Relaxed structures: Hf2Zr2N3

Films of Hf2Zr2N3 with (11-20) faces were cut to different thicknesses. Each has the bulk's composition, and bare surfaces. Indices refer to the conventional cell of the ordered crystal (R3m). The in-plane lattice was held at the bulk's, and all atoms relaxed.

Hf2Zr2N3 (R3m), relaxed in PBE (Quantum ESPRESSO):
{"group": "R3m", "cell": {"a": 3.219, "c": 31.915}, "sites": [["Hf", "3a", 0, 0, 0.3745], ["Hf", "3a", 0, 0, 0.626], ["N", "3a", 0, 0, 0.084], ["N", "3a", 0, 0, 0.5001], ["N", "3a", 0, 0, 0.9982], ["Zr", "3a", 0, 0, 0.2085], ["Zr", "3a", 0, 0, 0.7937]]}

The (11-20) surface of Hf2Zr2N3 (R3m), 4.8 Å film, relaxed in PBE (Quantum ESPRESSO):
21
Lattice="10.7995 -0.0005 0 -0.9595 5.493 0 0 0 16.2173" pbc="T T F"
Hf 9.428 0.866 6.518
Zr 5.895 4.098 6.519
N 5.447 0.083 6.565
Zr 3.819 1.622 6.578
N 10.184 2.719 6.645
N 2.208 3.138 6.61
Hf 0.604 4.447 6.609
N 2.71 0.443 8.109
Zr 6.609 1.199 8.109
Hf 1.056 1.951 8.109
N 4.894 2.716 8.109
Hf 8.794 3.487 8.109
Zr 3.346 4.365 8.109
N 9.715 5.47 8.109
Zr 3.819 1.622 9.639
N 10.184 2.719 9.573
N 2.208 3.138 9.607
Hf 0.604 4.447 9.609
N 5.447 0.083 9.653
Hf 9.428 0.866 9.699
Zr 5.895 4.098 9.698

The (11-20) surface of Hf2Zr2N3 (R3m), 6.4 Å film, relaxed in PBE (Quantum ESPRESSO):
28
Lattice="10.7995 -0.0005 0 -0.9595 5.493 0 0 0 17.826" pbc="T T F"
Zr 5.907 4.111 6.44
N 5.426 0.05 6.562
Hf 9.414 0.848 6.578
Zr 3.774 1.631 6.59
N 2.235 3.159 6.649
Hf 0.621 4.439 6.587
N 10.223 2.709 6.679
N 2.667 0.402 8.01
N 4.951 2.779 8.014
N 9.728 5.478 8.032
Zr 6.548 1.201 8.078
Hf 1.012 1.97 8.139
Hf 8.819 3.489 8.085
Zr 3.378 4.368 8.109
Hf 9.299 0.743 9.741
Zr 3.858 1.622 9.717
Zr 6.069 3.947 9.748
Hf 0.533 4.716 9.687
N 5.43 0.032 9.812
N 10.207 2.731 9.794
N 2.187 3.149 9.816
N 9.744 5.456 11.147
N 2.715 0.412 11.177
Hf 1.101 1.693 11.239
Hf 8.934 3.595 11.248
Zr 3.295 4.377 11.236
N 4.946 2.797 11.264
Zr 6.387 1.365 11.386

The (11-20) surface of Hf2Zr2N3 (R3m), 8.0 Å film, relaxed in PBE (Quantum ESPRESSO):
35
Lattice="10.7995 -0.0005 0 -0.9595 5.493 0 0 0 19.4346" pbc="T T F"
Zr 5.887 4.122 6.438
N 5.389 0.051 6.546
Hf 9.413 0.849 6.559
Zr 3.78 1.614 6.595
Hf 0.593 4.475 6.612
N 10.231 2.708 6.675
N 2.217 3.168 6.673
Zr 6.59 1.177 8.044
N 4.934 2.751 8.005
N 9.762 5.464 8.005
N 2.673 0.442 8.056
Hf 1.006 1.991 8.123
Hf 8.838 3.468 8.142
Zr 3.355 4.358 8.095
N 5.467 0.064 9.717
Hf 9.365 0.703 9.717
Zr 3.898 1.622 9.717
N 10.218 2.722 9.717
N 2.174 3.156 9.717
Zr 6.03 3.934 9.717
Hf 0.513 4.739 9.717
Hf 1.006 1.991 11.311
Hf 8.838 3.468 11.293
Zr 3.355 4.358 11.34
N 2.673 0.442 11.379
Zr 6.59 1.177 11.39
N 4.934 2.751 11.43
N 9.762 5.464 11.43
Zr 3.78 1.614 12.84
N 10.231 2.708 12.759
N 2.217 3.168 12.761
Hf 0.593 4.475 12.822
N 5.389 0.051 12.889
Hf 9.413 0.849 12.875
Zr 5.887 4.122 12.997
